Crystal record: Ba4Se3S5 (P1)

This crystal was built from BaSe2 (C2/c) by replacing 62.5% of the Se by S in an ordered pattern.

Structure relaxed by LDA in our DFT code. Also run on that structure: the hybrid PBE0 (VASP).

Computing times, on virtual CPUs of a shared Intel Xeon (Granite Rapids) server
Method | k-points | One run
LDA (our DFT code) | 6×3×3 | 70 s on 1 CPU
r2SCAN (our DFT code) | 6×3×3 | 2.5 min on 1 CPU
PBE0 (VASP) | 3×2×2 | not given
One run is the wall time to compute the 12-atom cell from scratch, at fixed geometry with those k-points, plus any analysis of its bands, orbitals and charges, which differs between methods.

The PBE0 k-mesh misses a band edge, which was reached by a step of 0.08 eV along the LDA bands. The formation energy's elemental references include the S8 molecule.

data_Ba4Se3S5
_symmetry_space_group_name_H-M 'P1'
_symmetry_Int_Tables_number 1
_cell_length_a 4.702
_cell_length_b 8.994
_cell_length_c 9.15
_cell_angle_alpha 62.58
_cell_angle_beta 89.41
_cell_angle_gamma 89.44
loop_
_atom_site_label
_atom_site_fract_x
_atom_site_fract_y
_atom_site_fract_z
Se1 0.1399 0.5239 0.3453
Se2 0.6262 0.5267 0.8432
S1 0.1391 0.9798 0.6558
S2 0.6328 0.9754 0.1606
S3 0.8505 0.0173 0.3403
Se3 0.3708 0.0273 0.8458
S4 0.8679 0.4738 0.6543
S5 0.3778 0.4733 0.1538
Ba1 0.6438 0.2468 0.4964
Ba2 0.1197 0.2499 0.0057
Ba3 0.3583 0.7554 0.4986
Ba4 0.8731 0.7504 0.0003

Property | Method and value
Band gap (eV) | LDA gives 0.91, PBE0 gives 2.75
Formation energy (eV/atom) | LDA gives −1.527
Volume per atom (Å³) | LDA gives 28.62
Bulk modulus (GPa) | LDA gives 43

In LDA the gap is nearly direct in this ordered cell; the valence edge is mainly S p and Se p; the conduction edge is mainly Se p and S p. r2SCAN in our DFT code disagrees on the volume per atom, giving 31.32 Å³. The machine-learned potential MACE-MPA-0+D3(BJ) disagrees on the volume per atom, giving 30.79 Å³.

At 0 K, LDA finds no imaginary vibration at the zone centre. Its LDA energy of mixing from BaSe2 and BaS2 in the C2/c structure is +15 meV/atom.